Relaxed structures: CaSiO3

In CaSiO3, one Ca atom in 7 was replaced by Co or Er. All runs used one cell of 35 atoms, in which the atoms and the lattice relaxed.

Co substituting for Ca in CaSiO3 (Pm-3m), 1 in 7, spin-polarized, relaxed in r2SCAN (doubtful: the cell's symmetry or starting geometry may have kept it from a lower structure):
{"group": "R-3", "cell": {"a": 13.321, "c": 6.169}, "sites": [["Ca", "18f", 0.0471, 0.2372, 0.6677], ["Co", "3a", 0, 0, 0], ["O", "9e", 0, 0.5, 0], ["O", "18f", 0.0232, 0.1183, 0.3324], ["O", "18f", 0.0234, 0.6182, 0.3355], ["O", "18f", 0.0704, 0.8584, 0.0011], ["Si", "3b", 0, 0, 0.5], ["Si", "18f", 0.0474, 0.2372, 0.1659]]}

Co substituting for Ca in CaSiO3 (Pm-3m), 1 in 7, spin-polarized, relaxed in PBEsol (doubtful: the cell's symmetry or starting geometry may have kept it from a lower structure):
{"group": "R-3", "cell": {"a": 13.32, "c": 6.17}, "sites": [["Ca", "18f", 0.0469, 0.2368, 0.6683], ["Co", "3a", 0, 0, 0], ["O", "9e", 0, 0.5, 0], ["O", "18f", 0.0231, 0.1184, 0.3329], ["O", "18f", 0.0233, 0.6181, 0.3358], ["O", "18f", 0.0704, 0.8584, 0.0012], ["Si", "3b", 0, 0, 0.5], ["Si", "18f", 0.0474, 0.2372, 0.1659]]}

Co substituting for Ca in CaSiO3 (Pm-3m), 1 in 7, spin-polarized, relaxed in r2SCAN+rVV10 (doubtful: the cell's symmetry or starting geometry may have kept it from a lower structure):
{"group": "R-3", "cell": {"a": 13.295, "c": 6.157}, "sites": [["Ca", "18f", 0.0471, 0.2372, 0.6677], ["Co", "3a", 0, 0, 0], ["O", "9e", 0, 0.5, 0], ["O", "18f", 0.0232, 0.1183, 0.3323], ["O", "18f", 0.0234, 0.6182, 0.3355], ["O", "18f", 0.0704, 0.8584, 0.001], ["Si", "3b", 0, 0, 0.5], ["Si", "18f", 0.0474, 0.2372, 0.1659]]}

Co substituting for Ca in CaSiO3 (Pm-3m), 1 in 7, spin-polarized, relaxed in HSE06 (doubtful: the cell's symmetry or starting geometry may have kept it from a lower structure):
{"group": "R-3", "cell": {"a": 13.309, "c": 6.163}, "sites": [["Ca", "18f", 0.0471, 0.2372, 0.6677], ["Co", "3a", 0, 0, 0], ["O", "9e", 0, 0.5, 0], ["O", "18f", 0.0232, 0.1182, 0.3322], ["O", "18f", 0.0234, 0.6182, 0.3355], ["O", "18f", 0.0704, 0.8584, 0.0011], ["Si", "3b", 0, 0, 0.5], ["Si", "18f", 0.0474, 0.2372, 0.1659]]}

Co substituting for Ca in CaSiO3 (Pm-3m), 1 in 7, spin-polarized, relaxed in HISS (doubtful: the cell's symmetry or starting geometry may have kept it from a lower structure):
{"group": "R-3", "cell": {"a": 13.254, "c": 6.138}, "sites": [["Ca", "18f", 0.0472, 0.2373, 0.6675], ["Co", "3a", 0, 0, 0], ["O", "9e", 0, 0.5, 0], ["O", "18f", 0.0233, 0.1182, 0.3321], ["O", "18f", 0.0235, 0.6183, 0.3353], ["O", "18f", 0.0704, 0.8584, 0.001], ["Si", "3b", 0, 0, 0.5], ["Si", "18f", 0.0474, 0.2372, 0.1659]]}
